Relaxed structures: Cu3Li

Superlattices of Cu3Li and Ni3Li were built with (111) interfaces. Each has n planes of Cu and then n of Ni, and n was varied. Each stands free: its atoms and lattice relaxed, so the two kinds of layer share one in-plane lattice. The two pure crystals are given unstrained, in the same structure.

Cu3Li (Pm-3m), relaxed in SCAN+rVV10 (VASP):
{"group": "Pm-3m", "cell": {"a": 3.558}, "sites": [["Cu", "3c", 0, 0.5, 0.5], ["Li", "1a", 0, 0, 0]]}

Cu3Ni3Li2 (R-3m), 1 + 1 superlattice, relaxed in PBEsol (VASP):
{"group": "R-3m", "cell": {"a": 4.964, "c": 12.196}, "sites": [["Cu", "9d", 0, 0.5, 0.5], ["Li", "3a", 0, 0, 0], ["Li", "3b", 0, 0, 0.5], ["Ni", "9e", 0, 0.5, 0]]}

Cu3Ni3Li2 (R-3m), 1 + 1 superlattice, relaxed in SCAN+rVV10 (VASP):
{"group": "R-3m", "cell": {"a": 4.938, "c": 12.142}, "sites": [["Cu", "9d", 0, 0.5, 0.5], ["Li", "3a", 0, 0, 0], ["Li", "3b", 0, 0, 0.5], ["Ni", "9e", 0, 0.5, 0]]}

Cu3Ni3Li2 (R-3m), 1 + 1 superlattice, relaxed in LDA (SIESTA):
{"group": "R-3m", "cell": {"a": 4.874, "c": 11.967}, "sites": [["Cu", "9d", 0, 0.5, 0.5], ["Li", "3a", 0, 0, 0], ["Li", "3b", 0, 0, 0.5], ["Ni", "9e", 0, 0.5, 0]]}

Cu3Ni3Li2 (R-3m), 2 + 2 superlattice, spin-polarized, relaxed in r2SCAN (VASP):
{"group": "R-3m", "cell": {"a": 4.994, "c": 24.52}, "sites": [["Cu", "18h", 0.0014, 0.5007, 0.8756], ["Li", "6c", 0, 0, 0.1217], ["Li", "6c", 0, 0, 0.3748], ["Ni", "18h", 0.0029, 0.5014, 0.3731]]}

Cu3Ni3Li2 (R-3m), 2 + 2 superlattice, spin-polarized, relaxed in PBEsol (VASP):
{"group": "R-3m", "cell": {"a": 4.969, "c": 24.386}, "sites": [["Cu", "18h", 0.0008, 0.5004, 0.8757], ["Li", "6c", 0, 0, 0.1225], ["Li", "6c", 0, 0, 0.3742], ["Ni", "18h", 0.0015, 0.5008, 0.3738]]}

Ni3Li (Pm-3m), spin-polarized, relaxed in PBEsol (VASP):
{"group": "Pm-3m", "cell": {"a": 3.462}, "sites": [["Li", "1a", 0, 0, 0], ["Ni", "3c", 0, 0.5, 0.5]]}

Ni3Li (Pm-3m), spin-polarized, relaxed in SCAN+rVV10 (VASP):
{"group": "Pm-3m", "cell": {"a": 3.455}, "sites": [["Li", "1a", 0, 0, 0], ["Ni", "3c", 0, 0.5, 0.5]]}

Ni3Li (Pm-3m), spin-polarized, relaxed in LDA (SIESTA) (doubtful):
{"group": "Pm-3m", "cell": {"a": 3.397}, "sites": [["Li", "1a", 0, 0, 0], ["Ni", "3c", 0, 0.5, 0.5]]}
